Relaxed structures: AgInS2

One point defect at a time was put into AgInS2: S vacancy (6-fold site); In vacancy; Ag interstitial. The perfect cell has 28 atoms. Its lattice was held, and the atoms relaxed.

AgInS2 (R3m), relaxed in r2SCAN:
{"group": "R3m", "cell": {"a": 3.825, "c": 20.757}, "sites": [["Ag", "3a", 0, 0, 0.0008], ["In", "3a", 0, 0, 0.8489], ["S", "3a", 0, 0, 0.1176], ["S", "3a", 0, 0, 0.591]]}

A neutral S vacancy (6-fold site) in AgInS2 (R3m), 28-atom cell, relaxed in r2SCAN:
{"group": "R3", "cell": {"a": 10.12, "c": 20.757}, "sites": [["Ag", "3a", 0, 0, 0.5698], ["Ag", "9b", 0.0607, 0.1979, 0.2284], ["Ag", "9b", 0.1748, 0.1293, 0.9208], ["In", "3a", 0, 0, 0.7271], ["In", "9b", 0.0516, 0.2405, 0.3868], ["In", "9b", 0.1322, 0.7226, 0.7221], ["S", "3a", 0, 0, 0.4519], ["S", "9b", 0.0453, 0.236, 0.6464], ["S", "9b", 0.0501, 0.233, 0.1135], ["S", "9b", 0.1441, 0.7165, 0.978], ["S", "9b", 0.1461, 0.7193, 0.4593]]}

A neutral S vacancy (6-fold site) in AgInS2 (R3m), 28-atom cell, relaxed in PBEsol:
{"group": "R3", "cell": {"a": 10.138, "c": 20.157}, "sites": [["Ag", "3a", 0, 0, 0.3003], ["Ag", "9b", 0.0309, 0.1897, 0.9462], ["Ag", "9b", 0.1795, 0.0973, 0.6297], ["In", "3a", 0, 0, 0.4403], ["In", "9b", 0.0447, 0.2331, 0.1052], ["In", "9b", 0.1349, 0.7218, 0.4322], ["S", "3a", 0, 0, 0.1765], ["S", "9b", 0.0437, 0.2503, 0.3531], ["S", "9b", 0.049, 0.2292, 0.8287], ["S", "9b", 0.1429, 0.7077, 0.6943], ["S", "9b", 0.1476, 0.7177, 0.1714]]}

A neutral In vacancy in AgInS2 (R3m), 28-atom cell, relaxed in r2SCAN:
{"group": "R3", "cell": {"a": 10.12, "c": 20.757}, "sites": [["Ag", "3a", 0, 0, 0.1806], ["Ag", "9b", 0.1213, 0.4226, 0.4706], ["Ag", "9b", 0.2025, 0.1216, 0.4638], ["In", "9b", 0.0386, 0.2249, 0.9698], ["In", "9b", 0.1337, 0.7251, 0.295], ["S", "3a", 0, 0, 0.0421], ["S", "3a", 0, 0, 0.5499], ["S", "9b", 0.0445, 0.2293, 0.6926], ["S", "9b", 0.0613, 0.2614, 0.2057], ["S", "9b", 0.1466, 0.7148, 0.5601], ["S", "9b", 0.1656, 0.7241, 0.0174]]}

A neutral In vacancy in AgInS2 (R3m), 28-atom cell, relaxed in PBEsol:
{"group": "R3", "cell": {"a": 10.138, "c": 20.157}, "sites": [["Ag", "3a", 0, 0, 0.6066], ["Ag", "9b", 0.0401, 0.2387, 0.2447], ["Ag", "9b", 0.1934, 0.0976, 0.8895], ["In", "9b", 0.0364, 0.2198, 0.3983], ["In", "9b", 0.1312, 0.7229, 0.7259], ["S", "3a", 0, 0, 0.4729], ["S", "3a", 0, 0, 0.9789], ["S", "9b", 0.0498, 0.2323, 0.1232], ["S", "9b", 0.0705, 0.4791, 0.2976], ["S", "9b", 0.1461, 0.7125, 0.9827], ["S", "9b", 0.1766, 0.73, 0.4418]]}

A neutral Ag interstitial in AgInS2 (R3m), 28-atom cell, relaxed in r2SCAN:
29
Lattice="5.7377 -1.1042 -6.919 -3.8251 -4.4169 -6.919 -1.9126 5.5211 -6.919" pbc="T T T"
S 0.17 0.196 -18.339
In 0.153 -2.016 -16.771
S -1.801 -0.924 -15.409
S 2.06 -0.872 -15.407
S 0.129 2.374 -15.446
Ag -1.791 1.228 -13.86
Ag 2.181 -4.235 -13.633
Ag -1.336 -2.74 -13.559
Ag 0.818 -0.023 -13.363
Ag 3.078 2.869 -13.233
S 0.132 -1.98 -11.585
S 2.059 1.317 -11.488
S -3.722 -1.989 -11.374
S -1.765 1.334 -11.437
In 0.169 -4.189 -10.139
In -1.709 -0.888 -10.125
In 2.093 -0.928 -10.069
In 0.188 2.407 -10.078
In -3.634 2.405 -9.953
S -1.735 -3.053 -8.525
S 0.147 0.195 -8.536
S -1.741 3.527 -8.547
S 3.963 0.201 -8.414
Ag -1.897 -0.665 -6.865
Ag 2.384 -1.321 -6.835
Ag -0.439 1.944 -6.769
S -1.728 -0.919 -4.474
S 2.056 -0.872 -4.502
In 0.162 0.227 -3.078

A neutral Ag interstitial in AgInS2 (R3m), 28-atom cell, relaxed in PBEsol:
29
Lattice="5.7474 -1.1061 -6.7191 -3.8316 -4.4244 -6.7191 -1.9158 5.5305 -6.7191" pbc="T T T"
S 0.179 0.195 -17.812
In 0.177 -2.027 -16.252
S -1.789 -0.988 -14.902
S 2.064 -0.868 -14.903
S 0.163 2.353 -14.942
Ag -1.807 1.193 -13.533
Ag 2.139 -4.145 -13.225
Ag 0.754 0.059 -12.988
Ag 3.057 2.981 -12.831
S 0.134 -1.997 -11.332
S 2.082 1.315 -11.202
S -3.7 -2.006 -11.056
S -1.737 1.322 -11.131
In 0.192 -4.174 -9.854
In 2.109 -0.955 -9.833
In -1.667 -0.9 -9.841
In 0.227 2.398 -9.789
In -3.614 2.388 -9.654
S -1.739 3.518 -8.276
S -1.724 -3.069 -8.218
S 0.197 0.184 -8.229
S 4.005 0.204 -8.135
Ag 2.401 -1.228 -6.709
Ag -1.827 -0.727 -6.747
Ag -0.608 1.968 -6.579
Ag 2.266 1.625 -6.382
S -1.702 -0.949 -4.376
S 2.079 -0.872 -4.377
In 0.168 0.224 -2.975
